Relaxed structures: GeSi3C3Sn

The amount of N in GeSi3C3Sn was varied, by putting it in place of one C atom (next to 3 Si and 1 Sn) in cells of 32 and 16 atoms. In each cell the atoms and the lattice relaxed.

GeSi3C3Sn (P3m1), relaxed in PBEsol (GPAW):
{"group": "P3m1", "cell": {"a": 3.354, "c": 11.479}, "sites": [["C", "1a", 0, 0, 0.0212], ["C", "1b", "1/3", "2/3", 0.2321], ["C", "1c", "2/3", "1/3", 0.7557], ["Ge", "1a", 0, 0, 0.5027], ["Si", "1a", 0, 0, 0.1832], ["Si", "1a", 0, 0, 0.7104], ["Si", "1b", "1/3", "2/3", 0.3975], ["Sn", "1c", "2/3", "1/3", 0.9492]]}

GeSi3C3Sn (P3m1), relaxed in LDA (VASP):
{"group": "P3m1", "cell": {"a": 3.334, "c": 11.399}, "sites": [["C", "1a", 0, 0, 0.0214], ["C", "1b", "1/3", "2/3", 0.2328], ["C", "1c", "2/3", "1/3", 0.7551], ["Ge", "1a", 0, 0, 0.5025], ["Si", "1a", 0, 0, 0.1835], ["Si", "1a", 0, 0, 0.7095], ["Si", "1b", "1/3", "2/3", 0.3983], ["Sn", "1c", "2/3", "1/3", 0.9489]]}

GeSi3C3Sn (P3m1), relaxed in r2SCAN+D3(BJ) (VASP):
{"group": "P3m1", "cell": {"a": 3.371, "c": 11.378}, "sites": [["C", "1a", 0, 0, 0.0221], ["C", "1b", "1/3", "2/3", 0.2341], ["C", "1c", "2/3", "1/3", 0.7539], ["Ge", "1a", 0, 0, 0.5001], ["Si", "1a", 0, 0, 0.1845], ["Si", "1a", 0, 0, 0.7072], ["Si", "1b", "1/3", "2/3", 0.4007], ["Sn", "1c", "2/3", "1/3", 0.9496]]}

N substituting for C (next to 3 Si and 1 Sn) in GeSi3C3Sn (P3m1), 8.33% N, relaxed in r2SCAN (VASP):
{"group": "P3m1", "cell": {"a": 6.779, "c": 11.365}, "sites": [["C", "1b", "1/3", "2/3", 0.2326], ["C", "1c", "2/3", "1/3", 0.0217], ["C", "3d", 0.001, 0.5005, 0.7545], ["C", "3d", 0.1663, 0.3327, 0.021], ["C", "3d", 0.3331, 0.1665, 0.2349], ["Ge", "1c", "2/3", "1/3", 0.4994], ["Ge", "3d", 0.1678, 0.3356, 0.4997], ["N", "1a", 0, 0, 0.7535], ["Si", "1b", "1/3", "2/3", 0.3997], ["Si", "1c", "2/3", "1/3", 0.1852], ["Si", "1c", "2/3", "1/3", 0.7071], ["Si", "3d", 0.1664, 0.3328, 0.1844], ["Si", "3d", 0.1704, 0.3409, 0.7062], ["Si", "3d", 0.3326, 0.1663, 0.4027], ["Sn", "1a", 0, 0, 0.9488], ["Sn", "3d", 0.0001, 0.5, 0.9499]]}

N substituting for C (next to 3 Si and 1 Sn) in GeSi3C3Sn (P3m1), 8.33% N, relaxed in PBEsol (GPAW):
{"group": "P3m1", "cell": {"a": 6.726, "c": 11.457}, "sites": [["C", "1b", "1/3", "2/3", 0.23], ["C", "1c", "2/3", "1/3", 0.0216], ["C", "3d", 0.0003, 0.5001, 0.756], ["C", "3d", 0.1665, 0.3329, 0.0208], ["C", "3d", 0.3329, 0.1665, 0.2328], ["Ge", "1c", "2/3", "1/3", 0.5022], ["Ge", "3d", 0.1684, 0.3369, 0.5028], ["N", "1a", 0, 0, 0.7543], ["Si", "1b", "1/3", "2/3", 0.3951], ["Si", "1c", "2/3", "1/3", 0.1843], ["Si", "1c", "2/3", "1/3", 0.7104], ["Si", "3d", 0.1664, 0.3328, 0.1832], ["Si", "3d", 0.1691, 0.3382, 0.7097], ["Si", "3d", 0.3319, 0.166, 0.3989], ["Sn", "1a", 0, 0, 0.9489], ["Sn", "3d", 0.5, 0.0001, 0.9495]]}

N substituting for C (next to 3 Si and 1 Sn) in GeSi3C3Sn (P3m1), 8.33% N, relaxed in LDA (VASP):
{"group": "P3m1", "cell": {"a": 6.711, "c": 11.314}, "sites": [["C", "1b", "1/3", "2/3", 0.2314], ["C", "1c", "2/3", "1/3", 0.0214], ["C", "3d", 0.0004, 0.5002, 0.7551], ["C", "3d", 0.1663, 0.3327, 0.0205], ["C", "3d", 0.333, 0.1665, 0.2339], ["Ge", "1c", "2/3", "1/3", 0.5009], ["Ge", "3d", 0.168, 0.3359, 0.5012], ["N", "1a", 0, 0, 0.7534], ["Si", "1b", "1/3", "2/3", 0.3982], ["Si", "1c", "2/3", "1/3", 0.1852], ["Si", "1c", "2/3", "1/3", 0.7086], ["Si", "3d", 0.1663, 0.3327, 0.1842], ["Si", "3d", 0.1698, 0.3396, 0.7076], ["Si", "3d", 0.3324, 0.1662, 0.4014], ["Sn", "1a", 0, 0, 0.9487], ["Sn", "3d", 0.5, 0.0001, 0.9496]]}

N substituting for C (next to 3 Si and 1 Sn) in GeSi3C3Sn (P3m1), 8.33% N, relaxed in r2SCAN+D3(BJ) (VASP):
{"group": "P3m1", "cell": {"a": 6.762, "c": 11.347}, "sites": [["C", "1b", "1/3", "2/3", 0.2322], ["C", "1c", "2/3", "1/3", 0.0221], ["C", "3d", 0.001, 0.5005, 0.7543], ["C", "3d", 0.1662, 0.3324, 0.0213], ["C", "3d", 0.333, 0.1665, 0.2347], ["Ge", "1c", "2/3", "1/3", 0.4999], ["Ge", "3d", 0.1678, 0.3357, 0.5], ["N", "1a", 0, 0, 0.7532], ["Si", "1b", "1/3", "2/3", 0.3991], ["Si", "1c", "2/3", "1/3", 0.1853], ["Si", "1c", "2/3", "1/3", 0.7074], ["Si", "3d", 0.1663, 0.3327, 0.1845], ["Si", "3d", 0.1704, 0.3409, 0.7064], ["Si", "3d", 0.3327, 0.1663, 0.4023], ["Sn", "1a", 0, 0, 0.9483], ["Sn", "3d", 0.0001, 0.5, 0.9499]]}

N substituting for C (next to 3 Si and 1 Sn) in GeSi3C3Sn (P3m1), 16.7% N, relaxed in r2SCAN (VASP):
16
Lattice="3.4059 0 0 -1.703 2.9496 0 0 0 22.6273" pbc="T T T"
C 0 0 0.246
Si 0 0 2.107
C 0 1.966 2.669
Si 0 1.966 4.579
Ge 0 0 5.688
Si 0 0 8.053
N 1.703 0.983 8.523
Sn 1.703 0.983 10.699
C 0 0 11.516
Si 0 0 13.376
C 0 1.966 13.941
Si 0 1.966 15.846
Ge 0 0 16.945
Si 0 0 19.305
C 1.703 0.983 19.842
Sn 1.703 0.983 22.071

N substituting for C (next to 3 Si and 1 Sn) in GeSi3C3Sn (P3m1), 16.7% N, relaxed in PBEsol (GPAW):
16
Lattice="3.3862 0 0 -1.6931 2.9326 0 0 0 22.7581" pbc="T T T"
C 0 0 0.232
Si 0 0 2.095
C 0 1.955 2.648
Si 0 1.955 4.553
Ge 0 0 5.754
Si 0 0 8.149
N 1.693 0.978 8.593
Sn 1.693 0.978 10.774
C 0 0 11.589
Si 0 0 13.456
C 0 1.955 14.005
Si 0 1.955 15.91
Ge 0 0 17.067
Si 0 0 19.444
C 1.693 0.978 19.966
Sn 1.693 0.978 22.185

N substituting for C (next to 3 Si and 1 Sn) in GeSi3C3Sn (P3m1), 16.7% N, relaxed in LDA (VASP):
16
Lattice="3.3719 0 0 -1.686 2.9202 0 0 0 22.5348" pbc="T T T"
C 0 0 0.233
Si 0 0 2.086
C 0 1.947 2.638
Si 0 1.947 4.533
Ge 0 0 5.688
Si 0 0 8.052
N 1.686 0.973 8.496
Sn 1.686 0.973 10.662
C 0 0 11.471
Si 0 0 13.328
C 0 1.947 13.877
Si 0 1.947 15.772
Ge 0 0 16.889
Si 0 0 19.237
C 1.686 0.973 19.762
Sn 1.686 0.973 21.967

N substituting for C (next to 3 Si and 1 Sn) in GeSi3C3Sn (P3m1), 16.7% N, relaxed in r2SCAN+D3(BJ) (VASP):
16
Lattice="3.3964 0 0 -1.6982 2.9413 0 0 0 22.594" pbc="T T T"
C 0 0 0.251
Si 0 0 2.104
C 0 1.961 2.662
Si 0 1.961 4.565
Ge 0 0 5.691
Si 0 0 8.054
N 1.698 0.98 8.508
Sn 1.698 0.98 10.678
C 0 0 11.501
Si 0 0 13.355
C 0 1.961 13.915
Si 0 1.961 15.816
Ge 0 0 16.923
Si 0 0 19.279
C 1.698 0.98 19.811
Sn 1.698 0.98 22.037
